Relaxed structures: SiC

Biaxial strain was applied to SiC in the (0001) plane. Positive strain is tensile. The atoms and the rest of the lattice relaxed, so that the only stress is the imposed one.

SiC (R3m), -1.6% biaxial strain in the (0001) plane, relaxed in PBE (VASP):
{"group": "R3m", "cell": {"a": 3.046, "c": 53.31}, "sites": [["C", "3a", 0, 0, 0.1549], ["C", "3a", 0, 0, 0.2501], ["C", "3a", 0, 0, 0.3929], ["C", "3a", 0, 0, 0.5357], ["C", "3a", 0, 0, 0.6786], ["C", "3a", 0, 0, 0.7739], ["C", "3a", 0, 0, 0.9644], ["Si", "3a", 0, 0, 0.1904], ["Si", "3a", 0, 0, 0.2857], ["Si", "3a", 0, 0, 0.4285], ["Si", "3a", 0, 0, 0.5714], ["Si", "3a", 0, 0, 0.7142], ["Si", "3a", 0, 0, 0.8095], ["Si", "3a", 0, 0, 0.9999]]}

SiC (R3m), -0.8% biaxial strain in the (0001) plane, relaxed in PBE (VASP):
{"group": "R3m", "cell": {"a": 3.07, "c": 53.224}, "sites": [["C", "3a", 0, 0, 0.1548], ["C", "3a", 0, 0, 0.2501], ["C", "3a", 0, 0, 0.3928], ["C", "3a", 0, 0, 0.5357], ["C", "3a", 0, 0, 0.6786], ["C", "3a", 0, 0, 0.7739], ["C", "3a", 0, 0, 0.9643], ["Si", "3a", 0, 0, 0.1904], ["Si", "3a", 0, 0, 0.2857], ["Si", "3a", 0, 0, 0.4285], ["Si", "3a", 0, 0, 0.5714], ["Si", "3a", 0, 0, 0.7142], ["Si", "3a", 0, 0, 0.8095], ["Si", "3a", 0, 0, 0]]}

SiC (R3m), +0.8% biaxial strain in the (0001) plane, relaxed in PBE (VASP):
{"group": "R3m", "cell": {"a": 3.12, "c": 53.062}, "sites": [["C", "3a", 0, 0, 0.0357], ["C", "3a", 0, 0, 0.2262], ["C", "3a", 0, 0, 0.3215], ["C", "3a", 0, 0, 0.4644], ["C", "3a", 0, 0, 0.6073], ["C", "3a", 0, 0, 0.75], ["C", "3a", 0, 0, 0.8453], ["Si", "3a", 0, 0, 0.1904], ["Si", "3a", 0, 0, 0.2857], ["Si", "3a", 0, 0, 0.4285], ["Si", "3a", 0, 0, 0.5714], ["Si", "3a", 0, 0, 0.7142], ["Si", "3a", 0, 0, 0.8095], ["Si", "3a", 0, 0, 0.9999]]}

SiC (R3m), +1.6% biaxial strain in the (0001) plane, relaxed in PBE (VASP):
{"group": "R3m", "cell": {"a": 3.145, "c": 52.985}, "sites": [["C", "3a", 0, 0, 0.1547], ["C", "3a", 0, 0, 0.25], ["C", "3a", 0, 0, 0.3927], ["C", "3a", 0, 0, 0.5355], ["C", "3a", 0, 0, 0.6785], ["C", "3a", 0, 0, 0.7738], ["C", "3a", 0, 0, 0.9642], ["Si", "3a", 0, 0, 0.0001], ["Si", "3a", 0, 0, 0.1906], ["Si", "3a", 0, 0, 0.2859], ["Si", "3a", 0, 0, 0.4286], ["Si", "3a", 0, 0, 0.5715], ["Si", "3a", 0, 0, 0.7143], ["Si", "3a", 0, 0, 0.8096]]}

SiC (R3m), +1.6% biaxial strain in the (0001) plane, other dimensions held, relaxed in PBE (VASP):
{"group": "R3m", "cell": {"a": 3.145, "c": 53.141}, "sites": [["C", "3a", 0, 0, 0.1547], ["C", "3a", 0, 0, 0.25], ["C", "3a", 0, 0, 0.3927], ["C", "3a", 0, 0, 0.5356], ["C", "3a", 0, 0, 0.6785], ["C", "3a", 0, 0, 0.7738], ["C", "3a", 0, 0, 0.9642], ["Si", "3a", 0, 0, 0.0001], ["Si", "3a", 0, 0, 0.1905], ["Si", "3a", 0, 0, 0.2858], ["Si", "3a", 0, 0, 0.4286], ["Si", "3a", 0, 0, 0.5715], ["Si", "3a", 0, 0, 0.7143], ["Si", "3a", 0, 0, 0.8096]]}
